Relaxed structures: Ga4NAs2Sb

Hydrostatic pressure was applied to Ga4NAs2Sb. The atoms and the lattice relaxed at each pressure.

Ga4NAs2Sb (I-42m), relaxed in HSE06 (our DFT code):
{"group": "I-42m", "cell": {"a": 5.526, "c": 10.717}, "sites": [["As", "4d", 0, 0.5, 0.25], ["Ga", "8i", 0.201, 0.201, 0.3845], ["N", "2b", 0, 0, 0.5], ["Sb", "2a", 0, 0, 0]]}

Ga4NAs2Sb (I-42m), relaxed in LDA (GPAW):
{"group": "I-42m", "cell": {"a": 5.484, "c": 10.641}, "sites": [["As", "4d", 0, 0.5, 0.25], ["Ga", "8i", 0.2025, 0.2025, 0.3841], ["N", "2b", 0, 0, 0.5], ["Sb", "2a", 0, 0, 0]]}

Ga4NAs2Sb (I-42m), relaxed in B1WC (VASP):
{"group": "I-42m", "cell": {"a": 5.483, "c": 10.615}, "sites": [["As", "4d", 0, 0.5, 0.25], ["Ga", "8i", 0.2008, 0.2008, 0.3843], ["N", "2b", 0, 0, 0.5], ["Sb", "2a", 0, 0, 0]]}

Ga4NAs2Sb (I-42m), at 0.5 GPa, relaxed in HSE06 (our DFT code):
{"group": "I-42m", "cell": {"a": 5.516, "c": 10.695}, "sites": [["As", "4d", 0, 0.5, 0.25], ["Ga", "8i", 0.201, 0.201, 0.3845], ["N", "2b", 0, 0, 0.5], ["Sb", "2a", 0, 0, 0]]}

Ga4NAs2Sb (I-42m), at 0.5 GPa, relaxed in PBEsol (our DFT code):
{"group": "I-42m", "cell": {"a": 5.503, "c": 10.641}, "sites": [["As", "4d", 0, 0.5, 0.25], ["Ga", "8i", 0.2007, 0.2007, 0.3842], ["N", "2b", 0, 0, 0.5], ["Sb", "2a", 0, 0, 0]]}

Ga4NAs2Sb (I-42m), at 0.5 GPa, relaxed in LDA (GPAW):
{"group": "I-42m", "cell": {"a": 5.474, "c": 10.62}, "sites": [["As", "4d", 0, 0.5, 0.25], ["Ga", "8i", 0.2025, 0.2025, 0.3841], ["N", "2b", 0, 0, 0.5], ["Sb", "2a", 0, 0, 0]]}

Ga4NAs2Sb (I-42m), at 0.5 GPa, relaxed in B1WC (VASP):
{"group": "I-42m", "cell": {"a": 5.473, "c": 10.594}, "sites": [["As", "4d", 0, 0.5, 0.25], ["Ga", "8i", 0.2007, 0.2007, 0.3843], ["N", "2b", 0, 0, 0.5], ["Sb", "2a", 0, 0, 0]]}

Ga4NAs2Sb (I-42m), at 1 GPa, relaxed in HSE06 (our DFT code):
{"group": "I-42m", "cell": {"a": 5.506, "c": 10.673}, "sites": [["As", "4d", 0, 0.5, 0.25], ["Ga", "8i", 0.201, 0.201, 0.3844], ["N", "2b", 0, 0, 0.5], ["Sb", "2a", 0, 0, 0]]}

Ga4NAs2Sb (I-42m), at 1 GPa, relaxed in PBEsol (our DFT code):
{"group": "I-42m", "cell": {"a": 5.493, "c": 10.619}, "sites": [["As", "4d", 0, 0.5, 0.25], ["Ga", "8i", 0.2007, 0.2007, 0.3842], ["N", "2b", 0, 0, 0.5], ["Sb", "2a", 0, 0, 0]]}

Ga4NAs2Sb (I-42m), at 1 GPa, relaxed in r2SCAN (our DFT code):
{"group": "I-42m", "cell": {"a": 5.498, "c": 10.679}, "sites": [["As", "4d", 0, 0.5, 0.25], ["Ga", "8i", 0.2013, 0.2013, 0.3842], ["N", "2b", 0, 0, 0.5], ["Sb", "2a", 0, 0, 0]]}

Ga4NAs2Sb (I-42m), at 1 GPa, relaxed in LDA (GPAW):
{"group": "I-42m", "cell": {"a": 5.465, "c": 10.6}, "sites": [["As", "4d", 0, 0.5, 0.25], ["Ga", "8i", 0.2026, 0.2026, 0.3841], ["N", "2b", 0, 0, 0.5], ["Sb", "2a", 0, 0, 0]]}

Ga4NAs2Sb (I-42m), at 1 GPa, relaxed in B1WC (VASP):
{"group": "I-42m", "cell": {"a": 5.464, "c": 10.574}, "sites": [["As", "4d", 0, 0.5, 0.25], ["Ga", "8i", 0.2007, 0.2007, 0.3842], ["N", "2b", 0, 0, 0.5], ["Sb", "2a", 0, 0, 0]]}

Ga4NAs2Sb (I-42m), at 1.5 GPa, relaxed in HSE06 (our DFT code):
{"group": "I-42m", "cell": {"a": 5.496, "c": 10.652}, "sites": [["As", "4d", 0, 0.5, 0.25], ["Ga", "8i", 0.201, 0.201, 0.3844], ["N", "2b", 0, 0, 0.5], ["Sb", "2a", 0, 0, 0]]}

Ga4NAs2Sb (I-42m), at 1.5 GPa, relaxed in PBEsol (our DFT code):
{"group": "I-42m", "cell": {"a": 5.483, "c": 10.597}, "sites": [["As", "4d", 0, 0.5, 0.25], ["Ga", "8i", 0.2007, 0.2007, 0.3842], ["N", "2b", 0, 0, 0.5], ["Sb", "2a", 0, 0, 0]]}

Ga4NAs2Sb (I-42m), at 1.5 GPa, relaxed in r2SCAN (our DFT code):
{"group": "I-42m", "cell": {"a": 5.488, "c": 10.658}, "sites": [["As", "4d", 0, 0.5, 0.25], ["Ga", "8i", 0.2013, 0.2013, 0.3842], ["N", "2b", 0, 0, 0.5], ["Sb", "2a", 0, 0, 0]]}

Ga4NAs2Sb (I-42m), at 1.5 GPa, relaxed in LDA (GPAW):
{"group": "I-42m", "cell": {"a": 5.456, "c": 10.581}, "sites": [["As", "4d", 0, 0.5, 0.25], ["Ga", "8i", 0.2026, 0.2026, 0.384], ["N", "2b", 0, 0, 0.5], ["Sb", "2a", 0, 0, 0]]}

Ga4NAs2Sb (I-42m), at 1.5 GPa, relaxed in B1WC (VASP):
{"group": "I-42m", "cell": {"a": 5.454, "c": 10.555}, "sites": [["As", "4d", 0, 0.5, 0.25], ["Ga", "8i", 0.2007, 0.2007, 0.3842], ["N", "2b", 0, 0, 0.5], ["Sb", "2a", 0, 0, 0]]}
